Orthorhombic PbCd2SnS4 from first principles

This crystal was modelled from PbCd2SnTe4 (Pmmm; itself made from PbCdTe2 by substitution) by replacing Te by S.

r2SCAN: meta-GGA DFT (VASP), gave the structure
PBEsol: plane-wave DFT (VASP), relaxed for itself
SevenNet-l3i5: machine-learned potential, relaxed for itself
mBEEF: meta-GGA DFT (VASP), relaxed for itself

Computing times, on virtual CPUs of a shared Intel Xeon server
Method | k-points | One run
r2SCAN (VASP) | 10×7×5 | not given
r2SCAN (GPAW) | 10×7×5 | 2.5 min on 8 CPUs
PBEsol (VASP) | 10×7×5 | not given
LAK (VASP) | 10×7×5 | not given
mBEEF (VASP) | 10×7×5 | not given
HSE06 (VASP) | 8×6×4 | not given
SevenNet-l3i5 | n/a | under 1 s on 1 CPU
One run is the wall time to compute the 8-atom cell from scratch, at fixed geometry with those k-points, plus any analysis of its bands, orbitals and charges, which differs between methods. HSE06 (VASP) takes its exact exchange from every second k-point along each axis.

A machine-learned potential finds that this structure, once disturbed, distorts and gains at least 24 meV per atom. The formation energy's elemental references include the S8 molecule. mBEEF is a meta-GGA that was fitted to molecules, solids and adsorption together. The density of states is a broadened average over interpolated bands, and can be 20% or more from the value at the Fermi level itself.

data_PbCd2SnS4
_symmetry_space_group_name_H-M 'Pmmm'
_symmetry_Int_Tables_number 47
_cell_length_a 4.009
_cell_length_b 5.677
_cell_length_c 8.04
_cell_angle_alpha 90
_cell_angle_beta 90
_cell_angle_gamma 90
loop_
_atom_site_label
_atom_site_fract_x
_atom_site_fract_y
_atom_site_fract_z
Cd1 0 0 0.2491
Sn1 0.5 0.5 0
S1 0 0.5 0.2415
S2 0.5 0 0
S3 0.5 0 0.5
Pb1 0.5 0.5 0.5

Property | Method and value
Formation energy (eV/atom) | r2SCAN gives −0.572, PBEsol gives −0.479, SevenNet-l3i5 gives −0.462, mBEEF gives −0.462
Volume per atom (Å³) | r2SCAN gives 22.87, PBEsol gives 22.14, SevenNet-l3i5 gives 23.35, mBEEF gives 23.13
Bulk modulus (GPa) | SevenNet-l3i5 gives 59
Density of states at E_F (states/eV per atom) | r2SCAN gives 0.14, PBEsol gives 0.16, mBEEF gives 0.13

It has no band gap in r2SCAN, and the states at the Fermi level are mainly S p and Sn s. It has none in HSE06 either.

At 0 K, SevenNet-l3i5 finds it unstable, with imaginary vibration at the zone centre (down to 64i cm⁻¹).